Relaxed structures: MgSc2Hf

In MgSc2Hf, a fraction x of the Hf atoms was replaced by Ti. Every composition used one cell of 12 atoms with 3 of these sites, and the atoms and the lattice relaxed.

MgSc2Hf (Cmmm), relaxed in r2SCAN (our DFT code):
{"group": "Cmmm", "cell": {"a": 4.589, "b": 4.591, "c": 8.892}, "sites": [["Hf", "2c", 0, 0.5, 0.5], ["Mg", "2b", 0, 0.5, 0], ["Sc", "4k", 0, 0, 0.2568]]}

MgSc2Hf (started in Cmmm), relaxed in PBEsol (our DFT code) (doubtful: it relaxed to a cell whose proportions differ from the given one's by over 8%):
{"group": "P4/mmm", "cell": {"a": 3.196, "c": 8.848}, "sites": [["Hf", "1d", 0.5, 0.5, 0.5], ["Mg", "1c", 0.5, 0.5, 0], ["Sc", "2g", 0, 0, 0.2589]]}

MgSc2Hf (Cmmm), relaxed in optB86b-vdW (VASP):
{"group": "Cmmm", "cell": {"a": 4.536, "b": 4.537, "c": 8.869}, "sites": [["Hf", "2c", 0, 0.5, 0.5], ["Mg", "2b", 0, 0.5, 0], ["Sc", "4k", 0, 0, 0.2581]]}

MgSc2Hf (started in Cmmm), relaxed in BEEF-vdW (VASP):
{"group": "P4/mmm", "cell": {"a": 3.234, "c": 8.927}, "sites": [["Hf", "1d", 0.5, 0.5, 0.5], ["Mg", "1c", 0.5, 0.5, 0], ["Sc", "2g", 0, 0, 0.2572]]}

MgSc2Hf (Cmmm), relaxed in r2SCAN+D3(BJ) (our DFT code):
{"group": "Cmmm", "cell": {"a": 4.561, "b": 4.562, "c": 8.82}, "sites": [["Hf", "2c", 0, 0.5, 0.5], ["Mg", "2b", 0, 0.5, 0], ["Sc", "4k", 0, 0, 0.2556]]}

MgSc2Hf (Cmmm), relaxed in vdW-DF-C09 (SIESTA):
{"group": "Cmmm", "cell": {"a": 4.512, "b": 4.513, "c": 8.862}, "sites": [["Hf", "2c", 0, 0.5, 0.5], ["Mg", "2b", 0, 0.5, 0], ["Sc", "4k", 0, 0, 0.2588]]}

Mg3Sc6Hf2Ti (Cmmm), relaxed in PBEsol (our DFT code) (doubtful: it relaxed to a cell whose proportions differ from the given one's by over 8%):
{"group": "Cmmm", "cell": {"a": 4.488, "b": 13.469, "c": 8.8}, "sites": [["Hf", "4j", 0, 0.3344, 0.5], ["Mg", "2a", 0, 0, 0], ["Mg", "4i", 0, 0.3336, 0], ["Sc", "4l", 0, 0.5, 0.264], ["Sc", "8n", 0, 0.1653, 0.2612], ["Ti", "2d", 0, 0, 0.5]]}

Mg3Sc6Hf2Ti (Cmmm), relaxed in optB86b-vdW (VASP):
{"group": "Cmmm", "cell": {"a": 4.503, "b": 13.517, "c": 8.821}, "sites": [["Hf", "4j", 0, 0.3343, 0.5], ["Mg", "2a", 0, 0, 0], ["Mg", "4i", 0, 0.3336, 0], ["Sc", "4l", 0, 0.5, 0.2633], ["Sc", "8n", 0, 0.1653, 0.2603], ["Ti", "2d", 0, 0, 0.5]]}

Mg3Sc6Hf2Ti (Cmmm), relaxed in BEEF-vdW (VASP):
{"group": "Cmmm", "cell": {"a": 4.538, "b": 13.628, "c": 8.878}, "sites": [["Hf", "4j", 0, 0.3342, 0.5], ["Mg", "2a", 0, 0, 0], ["Mg", "4i", 0, 0.3337, 0], ["Sc", "4l", 0, 0.5, 0.2625], ["Sc", "8n", 0, 0.1653, 0.2597], ["Ti", "2d", 0, 0, 0.5]]}

Mg3Sc6Hf2Ti (Cmmm), relaxed in r2SCAN+D3(BJ) (our DFT code):
{"group": "Cmmm", "cell": {"a": 4.527, "b": 13.59, "c": 8.769}, "sites": [["Hf", "4j", 0, 0.3344, 0.5], ["Mg", "2a", 0, 0, 0], ["Mg", "4i", 0, 0.3337, 0], ["Sc", "4l", 0, 0.5, 0.2607], ["Sc", "8n", 0, 0.1654, 0.2582], ["Ti", "2d", 0, 0, 0.5]]}

Mg3Sc6Hf2Ti (Cmmm), relaxed in HSE06 (our DFT code):
{"group": "Cmmm", "cell": {"a": 4.58, "b": 13.814, "c": 8.78}, "sites": [["Hf", "4j", 0, 0.3342, 0.5], ["Mg", "2a", 0, 0, 0], ["Mg", "4i", 0, 0.3337, 0], ["Sc", "4l", 0, 0.5, 0.2624], ["Sc", "8n", 0, 0.1651, 0.2591], ["Ti", "2d", 0, 0, 0.5]]}

Mg3Sc6Hf2Ti (Cmmm), relaxed in HISS+SOC (our DFT code):
{"group": "Cmmm", "cell": {"a": 4.609, "b": 13.89, "c": 8.714}, "sites": [["Hf", "4j", 0, 0.3342, 0.5], ["Mg", "2a", 0, 0, 0], ["Mg", "4i", 0, 0.3338, 0], ["Sc", "4l", 0, 0.5, 0.2623], ["Sc", "8n", 0, 0.1651, 0.2591], ["Ti", "2d", 0, 0, 0.5]]}

Mg3Sc6Hf2Ti (Cmmm), relaxed in vdW-DF-C09 (SIESTA):
{"group": "Cmmm", "cell": {"a": 4.479, "b": 13.437, "c": 8.83}, "sites": [["Hf", "4j", 0, 0.3346, 0.5], ["Mg", "2a", 0, 0, 0], ["Mg", "4i", 0, 0.3335, 0], ["Sc", "4l", 0, 0.5, 0.2639], ["Sc", "8n", 0, 0.1653, 0.2613], ["Ti", "2d", 0, 0, 0.5]]}

Mg3Sc6HfTi2 (Cmmm), relaxed in PBEsol (our DFT code) (doubtful: it relaxed to a cell whose proportions differ from the given one's by over 8%):
{"group": "Cmmm", "cell": {"a": 4.464, "b": 13.419, "c": 8.709}, "sites": [["Hf", "2c", 0, 0.5, 0.5], ["Mg", "2b", 0, 0.5, 0], ["Mg", "4i", 0, 0.167, 0], ["Sc", "4k", 0, 0, 0.263], ["Sc", "8n", 0, 0.3316, 0.2673], ["Ti", "4j", 0, 0.1671, 0.5]]}

Mg3Sc6HfTi2 (Cmmm), relaxed in HSE06 (our DFT code):
{"group": "Cmmm", "cell": {"a": 4.561, "b": 13.745, "c": 8.675}, "sites": [["Hf", "2c", 0, 0.5, 0.5], ["Mg", "2b", 0, 0.5, 0], ["Mg", "4i", 0, 0.1673, 0], ["Sc", "4k", 0, 0, 0.2609], ["Sc", "8n", 0, 0.3315, 0.2663], ["Ti", "4j", 0, 0.1663, 0.5]]}

Mg3Sc6HfTi2 (Cmmm), relaxed in HISS+SOC (our DFT code):
{"group": "Cmmm", "cell": {"a": 4.597, "b": 13.818, "c": 8.601}, "sites": [["Hf", "2c", 0, 0.5, 0.5], ["Mg", "2b", 0, 0.5, 0], ["Mg", "4i", 0, 0.1675, 0], ["Sc", "4k", 0, 0, 0.2609], ["Sc", "8n", 0, 0.3316, 0.2665], ["Ti", "4j", 0, 0.1657, 0.5]]}

MgSc2Ti (Cmmm), relaxed in r2SCAN (our DFT code):
{"group": "Cmmm", "cell": {"a": 4.535, "b": 4.536, "c": 8.593}, "sites": [["Mg", "2b", 0, 0.5, 0], ["Sc", "4k", 0, 0, 0.2685], ["Ti", "2c", 0, 0.5, 0.5]]}

MgSc2Ti (Cmmm), relaxed in PBEsol (our DFT code) (doubtful: it relaxed to a cell whose proportions differ from the given one's by over 8%):
{"group": "Cmmm", "cell": {"a": 4.452, "b": 4.462, "c": 8.581}, "sites": [["Mg", "2b", 0, 0.5, 0], ["Sc", "4k", 0, 0, 0.2702], ["Ti", "2c", 0, 0.5, 0.5]]}

MgSc2Ti (Cmmm), relaxed in r2SCAN+D3(BJ) (our DFT code):
{"group": "Cmmm", "cell": {"a": 4.497, "b": 4.501, "c": 8.527}, "sites": [["Mg", "2b", 0, 0.5, 0], ["Sc", "4k", 0, 0, 0.2673], ["Ti", "2c", 0, 0.5, 0.5]]}

MgSc2Ti (Cmmm), relaxed in HSE06 (our DFT code):
{"group": "Cmmm", "cell": {"a": 4.554, "b": 4.562, "c": 8.534}, "sites": [["Mg", "2b", 0, 0.5, 0], ["Sc", "4k", 0, 0, 0.2695], ["Ti", "2c", 0, 0.5, 0.5]]}

MgSc2Ti (Cmmm), relaxed in HISS+SOC (our DFT code):
{"group": "Cmmm", "cell": {"a": 4.581, "b": 4.592, "c": 8.467}, "sites": [["Mg", "2b", 0, 0.5, 0], ["Sc", "4k", 0, 0, 0.2698], ["Ti", "2c", 0, 0.5, 0.5]]}
